Crystal record: MgCo7O8 (Cm)

The starting structure is that of MgZn7O8 (P3m1), with Zn replaced by Co.

Method
VASP relaxed the atoms and the lattice in PBE+U, with PBE PAW potentials (O, Mg, Co), a 520 eV cutoff, Gaussian smearing of 0.05 eV, U = 3.32 eV on Co d and 4×4×5 k-points along the computed cell's own vectors. r2SCAN was run once at that geometry, with no U, from the same starting spins. The spins are collinear and spin–orbit coupling is left out, so no moment has an orbital part. An atom's moment is the part within a sphere round it, so the atoms' moments needn't add up to the cell's. In a test, such moments on V to Ni lay typically 0.2 to 0.4 μB from measured ordered moments. In a test, a search of spin orders like the one below ended with antiparallel spins for three in four known antiferromagnets, and with parallel ones for seven in eight ferromagnets.

Computing times, on virtual CPUs of a shared server
Method | k-points | Work | Runs | Total CPU time
PBE+U (VASP) | 4×4×5 | 1 cell of 16 atoms, relaxed | 7 | 2 h
r2SCAN (VASP) | 4×4×5 | 1 cell of 16 atoms, fixed geometry | 1 | 36 min
A total includes any relaxation, mostly from another method's geometry, and further runs for band edges, spin states, other properties or references, whose cells and meshes can differ.

The relaxed crystal lies within 0.1 Å of the higher symmetry P3m1. In a test of crystals so near a higher symmetry, about one in twenty had stopped over 1 meV per atom short of its minimum. The PBE+U formation energy is against the pure elements, each relaxed by the same method but with no U on Co. It includes the fitted corrections of Wang et al. (2021) that the Materials Project uses: −0.687 eV for each O and −1.638 eV for each Co. In a test on known compounds, such values lay typically 0.05 eV per atom from measured enthalpies, and over 0.18 in one case of ten. It doesn't show whether the crystal is stable against other compounds.

Structure
The crystal is monoclinic (Cm). Its 16-atom cell in JSON:
{"lattice_angstrom": [[6.5354, -0.0112, 0.0016], [-3.2774, 5.6766, 0.0], [0.0013, 0.0007, 5.2508]], "species": ["O", "O", "O", "O", "O", "O", "O", "O", "Mg", "Co", "Co", "Co", "Co", "Co", "Co", "Co"], "fractional": [[0.9993, 0.9997, 0.8778], [0.6669, 0.3334, 0.3804], [0.9995, 0.4998, 0.8796], [0.4996, 0.4998, 0.8797], [0.4996, 0.9998, 0.8797], [0.1655, 0.834, 0.3813], [0.6685, 0.8342, 0.3801], [0.1655, 0.3315, 0.3813], [0.9999, 0.0, 0.4982], [0.4993, 0.9992, 0.4989], [0.1672, 0.833, 0.9992], [0.6672, 0.8336, 0.0012], [0.0016, 0.5008, 0.4973], [0.4993, 0.5001, 0.4989], [0.1672, 0.3342, 0.9992], [0.6671, 0.3335, 0.9992]]}

Spin moments in μB, in the same order of atoms:
PBE+U: 0.04 0.00 0.00 0.00 0.00 0.04 0.04 0.04 0.00 2.65 2.64 −2.63 −2.63 2.65 2.64 −2.63
r2SCAN: 0.06 0.01 0.01 0.00 0.00 0.06 0.06 0.06 0.00 2.57 2.56 −2.53 −2.53 2.57 2.56 −2.54

Results
Property | Method and value
Net spin moment of the 16-atom cell | PBE+U gives 3.00 μB, r2SCAN gives 2.99 μB
Formation energy | PBE+U gives −1.509 eV/atom
Volume | PBE+U gives 12.16 Å³ per atom

In PBE+U the state given has antiparallel spins that don't cancel, and a gap at the computed k-points. Its spins started with sizes of 4 μB on Co. The crystal was first relaxed from a start with parallel spins, and two other patterns of signs were then tried at that geometry. The lower lay 52 meV per atom of Co below the first state, so it was relaxed in its turn and is the one given. The first had parallel spins, with a net moment of 21.00 μB for this cell. An order that wasn't tried may lie lower. The relaxation kept the symmetry of the atoms and their starting spins. Any distortions of under 0.02 Å were then averaged out. The crystal started in the space group P3m1 and ended in Cm. That change may belong to this one state at 0 K, and need not be seen in a sample.